Tetragonal Co2Ni2Si from first principles

This crystal was derived from Ni4Si (C2/m) by making a 2 + 2 superlattice of Ni and Co (001) planes.

Method
Structure relaxed by PBEsol in the program VASP. Also run on that structure: r2SCAN (VASP). Relaxed separately: the machine-learned potential PET-OMat-S.

Computing times, on virtual CPUs of a shared Intel Xeon server
Method | k-points | One run
PBEsol (VASP) | 6×6×4 | not given
r2SCAN (VASP) | 6×6×4 | not given
PET-OMat-S | n/a | under 1 s on 1 CPU
PBEsol+DMFT (w2dynamics) | 6×6×6 | 11 min on 16 CPUs
One run is the wall time to compute the 20-atom cell from scratch, at fixed geometry with those k-points, plus any analysis of its bands, orbitals and charges, which differs between methods. DMFT's k-points and times are for primitive cells, which can have fewer atoms, and one run covers its bands and all the iterations of its loop.

The density of states is a broadened average over interpolated bands, and can be 20% or more from the value at the Fermi level itself. Bulk Co2Ni2Si (2 + 2 superlattice) was computed with parallel spins. At its relaxed geometry under PBEsol, one antiparallel start ends about 45 meV per magnetic atom higher, and no other order was tried.

Structure
{"space_group": "P4/n (No. 85, origin choice 1)", "abc_angstrom": [5.427, 5.427, 7.012], "angles": [90, 90, 90], "sites": [["Si", "2c", 0, 0.5, 0.1272], ["Si", "2c", 0.5, 0, 0.3746], ["Co", "8g", 0.1985, 0.1015, 0.1213], ["Ni", "8g", 0.199, 0.1026, 0.6273]]}

Properties
Property | PBEsol | PET-OMat-S | r2SCAN
Formation energy (eV/atom) | −0.311 | −0.264 | n/a
Spin moment per atom (μB) | 0.48 | n/a | 0.70
Volume per atom (Å³) | 10.32 | 10.71 | n/a
Bulk modulus (GPa) | n/a | 201 | n/a
Density of states within 0.4 eV of E_F (states/eV per atom) | 1.17 | n/a | 0.88

It has no band gap in PBEsol, and the states at the Fermi level are mainly Co d and Ni d. Dynamical mean-field theory (PBEsol+DMFT in w2dynamics; U = 7.3 eV and J = 0.88 eV on Co d; U = 8.5 eV and J = 0.93 eV on Ni d) describes the paramagnet at 600 K. Such results depend on U and J. The paramagnet is a Fermi liquid. It has a mass enhancement of 1.7 and no large unscreened d moment.

Stability
At 0 K, PET-OMat-S finds no imaginary vibration in a supercell of 80 atoms.